Computed properties of Ag2CaSrCl6 (R3)

This crystal was derived from Na2CaPbCl6 (R3) by replacing Na by Ag, then replacing Pb by Sr.

Our DFT code relaxed the cell in r2SCAN, with our DFT code's soft PAW datasets, plane waves to 500 eV, Gaussian smearing of 0.02 eV. That geometry also served for the hybrid HSE06 (our DFT code). A copy was also relaxed with PBEsol (our DFT code).

Computing times, on virtual CPUs of a shared AMD EPYC server
Method | k-points | One run
r2SCAN (our DFT code) | 4×4×4 | 45 s on 1 CPU
PBEsol (our DFT code) | 4×4×4 | 25 s on 1 CPU
revTPSS (VASP) | 4×4×4 | not given
DD-RSH-CAM (our DFT code) | 3×3×3 | 1.7 min on 1 CPU
HSE06 (our DFT code) | 3×3×3 | 72 s on 1 CPU
HSE06+BSE (VASP) | 4×4×4 | not given
One run is the wall time to compute the 10-atom cell from scratch, at fixed geometry with those k-points, plus any analysis of its bands, orbitals and charges, which differs between methods. One run of DD-RSH-CAM (our DFT code) leaves out the run for its permittivity. Semilocal runs correct the energies, forces and stresses of HSE06 (our DFT code) for a coarse k-mesh, and a single run's time leaves them out. The time of a method with +BSE in its name includes its semilocal bands and screening, but not the run whose gap it borrows.

The HSE06 k-mesh is coarse, which can put its gap about 0.05 eV off.

Property | r2SCAN | HSE06 | PBEsol
Band gap (eV) | 3.13 | 4.09 | 2.36
Formation energy (eV/atom) | −1.908 | n/a | −1.658
Volume per atom (Å³) | 26.89 | n/a | 25.77
Mean static permittivity | 7.6 | n/a | 8.3
Bulk modulus (GPa) | n/a | n/a | 38
Harmonic-mean electron mass (m_e) | 0.432 | 0.414 | 0.402

In r2SCAN the gap is direct; the valence edge is mainly Ag d and Cl p. The hybrid DD-RSH-CAM in our DFT code disagrees on the band gap, giving 6.15 eV. Excitons were added by the Bethe-Salpeter equation (HSE06+BSE, in VASP), on r2SCAN bands moved rigidly to the gap of HSE06. In tests, such excitons' binding energies lay 10 to 90% above those of published calculations. The ions are held still. In a polar crystal their screening weakens the real binding, at times severalfold if it is well under 1 eV. The equation's k-mesh and limited bands can put its refractive index 5% off, or 10% near the absorption edge. HSE06's gap is often 1 to 3 eV too narrow in a wide-gap crystal, and about 1 eV in a thin film, which puts the excitons too low by as much, and an index up to 15% too high. In HSE06+BSE, the lowest direct exciton's binding energy is 0.93 eV and the mean refractive index at 589 nm is 1.87. The binding energy counts from the smallest direct gap, and that exciton is dark or weak.

At 0 K, r2SCAN finds no imaginary vibration at the zone centre.

{"space_group": "R3 (No. 146, hexagonal axes)", "abc_angstrom": [6.984, 6.984, 19.099], "angles": [90, 90, 120], "sites": [["Ag", "3a", 0, 0, 0.0025], ["Ag", "3a", 0, 0, 0.4975], ["Cl", "9b", 0.0232, 0.3751, 0.2684], ["Cl", "9b", 0.3173, 0.3171, 0.0987], ["Ca", "3a", 0, 0, 0.695], ["Sr", "3a", 0, 0, 0.1986]]}

Sr has 6 Cl at 2.87 to 2.92 Å; Ca has 6 Cl at 2.74 to 2.76 Å; Ag has 6 Cl at 2.69 to 2.90 Å.